Relaxed structures: Ir2ZnGa

One point defect at a time was put into Ir2ZnGa: Ir-on-Zn antisite; Zn-on-Ga antisite. The perfect cell has 32 atoms. Its lattice was held, and the atoms relaxed.

A neutral Ir-on-Zn antisite in Ir2ZnGa (P4/mmm), 32-atom cell, relaxed in r2SCAN:
{"group": "I4/mmm", "cell": {"a": 8.51, "c": 12.044}, "sites": [["Ga", "4d", 0, 0.5, 0.25], ["Ga", "4e", 0, 0, 0.2516], ["Ga", "8f", 0.25, 0.25, 0.25], ["Ir", "2a", 0, 0, 0], ["Ir", "16n", 0, 0.2498, 0.1277], ["Ir", "16n", 0, 0.2515, 0.3724], ["Zn", "2b", 0, 0, 0.5], ["Zn", "4c", 0, 0.5, 0], ["Zn", "8h", 0.2499, 0.2499, 0.5]]}

A neutral Ir-on-Zn antisite in Ir2ZnGa (P4/mmm), 32-atom cell, relaxed in PBEsol:
{"group": "I4/mmm", "cell": {"a": 8.487, "c": 12.004}, "sites": [["Ga", "4d", 0, 0.5, 0.25], ["Ga", "4e", 0, 0, 0.2516], ["Ga", "8f", 0.25, 0.25, 0.25], ["Ir", "2a", 0, 0, 0], ["Ir", "16n", 0, 0.2497, 0.1275], ["Ir", "16n", 0, 0.2516, 0.3727], ["Zn", "2b", 0, 0, 0.5], ["Zn", "4c", 0, 0.5, 0], ["Zn", "8h", 0.25, 0.25, 0]]}

A neutral Ir-on-Zn antisite in Ir2ZnGa (P4/mmm), 32-atom cell, relaxed in r2SCAN+SOC:
{"group": "I4/mmm", "cell": {"a": 8.513, "c": 12.043}, "sites": [["Ga", "4d", 0, 0.5, 0.25], ["Ga", "4e", 0, 0, 0.2516], ["Ga", "8f", 0.25, 0.25, 0.25], ["Ir", "2a", 0, 0, 0], ["Ir", "16n", 0, 0.2499, 0.1277], ["Ir", "16n", 0, 0.2515, 0.3724], ["Zn", "2b", 0, 0, 0.5], ["Zn", "4c", 0, 0.5, 0], ["Zn", "8h", 0.2498, 0.2498, 0.5]]}

A neutral Zn-on-Ga antisite in Ir2ZnGa (P4/mmm), 32-atom cell, relaxed in r2SCAN:
{"group": "I4/mmm", "cell": {"a": 8.51, "c": 12.044}, "sites": [["Ga", "2b", 0, 0, 0.5], ["Ga", "4c", 0, 0.5, 0], ["Ga", "8h", 0.2479, 0.2479, 0], ["Ir", "16n", 0, 0.2491, 0.3774], ["Ir", "16n", 0, 0.2519, 0.1239], ["Zn", "2a", 0, 0, 0], ["Zn", "4d", 0, 0.5, 0.25], ["Zn", "4e", 0, 0, 0.2479], ["Zn", "8f", 0.25, 0.25, 0.25]]}

A neutral Zn-on-Ga antisite in Ir2ZnGa (P4/mmm), 32-atom cell, relaxed in PBEsol:
{"group": "I4/mmm", "cell": {"a": 8.487, "c": 12.004}, "sites": [["Ga", "2b", 0, 0, 0.5], ["Ga", "4c", 0, 0.5, 0], ["Ga", "8h", 0.248, 0.248, 0], ["Ir", "16n", 0, 0.2492, 0.377], ["Ir", "16n", 0, 0.2517, 0.1241], ["Zn", "2a", 0, 0, 0], ["Zn", "4d", 0, 0.5, 0.25], ["Zn", "4e", 0, 0, 0.2481], ["Zn", "8f", 0.25, 0.25, 0.25]]}

A neutral Zn-on-Ga antisite in Ir2ZnGa (P4/mmm), 32-atom cell, relaxed in r2SCAN+SOC:
{"group": "I4/mmm", "cell": {"a": 8.513, "c": 12.043}, "sites": [["Ga", "2b", 0, 0, 0.5], ["Ga", "4c", 0, 0.5, 0], ["Ga", "8h", 0.2479, 0.2479, 0], ["Ir", "16n", 0, 0.2492, 0.3773], ["Ir", "16n", 0, 0.2519, 0.1239], ["Zn", "2a", 0, 0, 0], ["Zn", "4d", 0, 0.5, 0.25], ["Zn", "4e", 0, 0, 0.248], ["Zn", "8f", 0.25, 0.25, 0.25]]}
